Relaxed structures: K2AgCoH6

One point defect at a time was put into K2AgCoH6: K vacancy; Ag-on-K antisite; K interstitial. The perfect cell has 30 atoms. Its lattice was held, and the atoms relaxed.

K2AgCoH6 (P-3m1), relaxed in r2SCAN:
{"group": "P-3m1", "cell": {"a": 5.611, "c": 5.073}, "sites": [["Ag", "1b", 0, 0, 0.5], ["Co", "1a", 0, 0, 0], ["H", "6i", 0.1332, 0.2664, 0.8298], ["K", "2d", "1/3", "2/3", 0.2173]]}

A neutral K vacancy in K2AgCoH6 (P-3m1), 30-atom cell, spin-polarized, relaxed in r2SCAN:
{"group": "R3", "cell": {"a": 9.719, "c": 15.219}, "sites": [["Ag", "9b", 0.0293, 0.3557, 0.8353], ["Co", "9b", 0.0023, 0.3516, 0.3346], ["H", "9b", 0.0007, 0.4829, 0.2778], ["H", "9b", 0.0021, 0.2188, 0.391], ["H", "9b", 0.011, 0.1962, 0.724], ["H", "9b", 0.0201, 0.4666, 0.6113], ["H", "9b", 0.1301, 0.3452, 0.2764], ["H", "9b", 0.1434, 0.4683, 0.7254], ["K", "3a", 0, 0, 0.5901], ["K", "3a", 0, 0, 0.9209], ["K", "9b", 0.0007, 0.6848, 0.4002]]}

A neutral K vacancy in K2AgCoH6 (P-3m1), 30-atom cell, spin-polarized, relaxed in PBEsol:
{"group": "R3", "cell": {"a": 9.681, "c": 15.08}, "sites": [["Ag", "9b", 0.0168, 0.3452, 0.1682], ["Co", "9b", 0.0026, 0.3529, 0.6678], ["H", "9b", 0.0026, 0.2183, 0.7234], ["H", "9b", 0.0112, 0.1959, 0.0595], ["H", "9b", 0.0195, 0.4659, 0.9445], ["H", "9b", 0.1276, 0.3404, 0.6087], ["H", "9b", 0.143, 0.4686, 0.0593], ["H", "9b", 0.15, 0.3337, 0.9428], ["K", "3a", 0, 0, 0.2554], ["K", "3a", 0, 0, 0.9258], ["K", "9b", 0.0168, 0.6676, 0.4007]]}

A neutral Ag-on-K antisite in K2AgCoH6 (P-3m1), 30-atom cell, relaxed in r2SCAN:
{"group": "R3", "cell": {"a": 9.719, "c": 15.219}, "sites": [["Ag", "3a", 0, 0, "1/3"], ["Ag", "9b", 0.0266, 0.3561, 0.8306], ["Co", "9b", 0.0023, 0.3165, 0.3301], ["H", "9b", 0.0025, 0.4525, 0.2782], ["H", "9b", 0.0028, 0.1801, 0.3877], ["H", "9b", 0.0053, 0.4769, 0.9386], ["H", "9b", 0.0204, 0.2191, 0.0527], ["H", "9b", 0.1324, 0.4467, 0.3896], ["H", "9b", 0.1436, 0.3451, 0.9368], ["K", "3a", 0, 0, 0.5888], ["K", "3a", 0, 0, 0.9292], ["K", "9b", 0.0064, 0.6729, 0.7385]]}

A neutral Ag-on-K antisite in K2AgCoH6 (P-3m1), 30-atom cell, relaxed in PBEsol:
{"group": "R3", "cell": {"a": 9.681, "c": 15.08}, "sites": [["Ag", "3a", 0, 0, 0.6646], ["Ag", "9b", 0.0111, 0.3424, 0.1638], ["Co", "9b", 0.0026, 0.3095, 0.6633], ["H", "9b", 0.002, 0.1761, 0.7245], ["H", "9b", 0.0029, 0.4457, 0.6093], ["H", "9b", 0.0151, 0.4866, 0.272], ["H", "9b", 0.0237, 0.2238, 0.3855], ["H", "9b", 0.1336, 0.4435, 0.7224], ["H", "9b", 0.1517, 0.3562, 0.2691], ["K", "3a", 0, 0, 0.2645], ["K", "3a", 0, 0, 0.9226], ["K", "9b", 0.0099, 0.6735, 0.0728]]}

A neutral K interstitial in K2AgCoH6 (P-3m1), 30-atom cell, relaxed in r2SCAN:
31
Lattice="2.8055 4.8593 -5.073 2.8055 -4.8593 -5.073 -5.6111 0 -5.073" pbc="T T T"
Ag -0.306 0.23 -12.701
H 0.962 0.637 -11.192
H -1.229 0.743 -11.008
H -0.101 -1.251 -10.912
H -2.509 3.318 -10.621
Co -0.053 0.107 -10.141
Co -2.782 4.704 -10.114
H -2.97 -3.597 -9.421
H 1.117 -0.448 -9.261
H 0.043 1.439 -9.328
H 4.496 -0.742 -9.206
H -1.175 -0.501 -9.199
K -0.098 -3.279 -9.128
H -1.682 4.322 -9.106
K -2.768 1.66 -8.706
Ag -0.109 -0.221 -7.616
K 2.336 2.084 -7.415
K -2.809 -1.538 -6.149
H 0.208 -1.147 -6.055
K 2.865 -1.49 -6.042
H -4.49 0.515 -5.964
H -1.066 0.679 -5.959
K -0.317 3.169 -5.987
H 1.211 0.787 -5.64
K 0.134 -3.315 -5.108
Co 0.025 0.022 -5.026
H -1.106 -0.776 -4.32
H 1.052 -0.713 -4.097
H -0.122 1.319 -4.099
Ag -0.026 0.444 -2.496
H -1.126 -0.005 -1.037

A neutral K interstitial in K2AgCoH6 (P-3m1), 30-atom cell, relaxed in PBEsol:
31
Lattice="2.7946 4.8403 -5.0266 2.7946 -4.8403 -5.0266 -5.5891 0 -5.0266" pbc="T T T"
Ag -0.187 0.14 -12.572
H 0.921 0.689 -11.077
H -0.126 -1.226 -10.862
H -1.248 0.755 -10.855
H -2.477 3.307 -10.473
Co -0.079 0.101 -10.038
Co -2.78 4.711 -10.027
H -2.964 -3.56 -9.342
H 1.097 -0.486 -9.189
H 0.019 1.399 -9.165
H 4.47 -0.706 -9.105
H -1.179 -0.546 -9.117
K -0.097 -3.214 -9.041
H -1.666 4.333 -9.029
K -2.803 1.624 -8.623
Ag -0.11 -0.083 -7.54
K 2.481 2.017 -7.303
K -2.786 -1.52 -6.059
H 1.652 4.796 -6.059
K 2.843 -1.499 -6.044
H 0.171 -1.135 -6.019
K -0.318 3.148 -6.003
H -4.489 0.54 -5.93
H -1.091 0.667 -5.896
H 1.207 0.768 -5.624
K 0.123 -3.304 -5.092
Co 0.025 0.025 -4.986
H -1.082 -0.762 -4.231
H 1.065 -0.704 -4.078
H -0.089 1.328 -4.08
Ag -0.055 0.368 -2.491
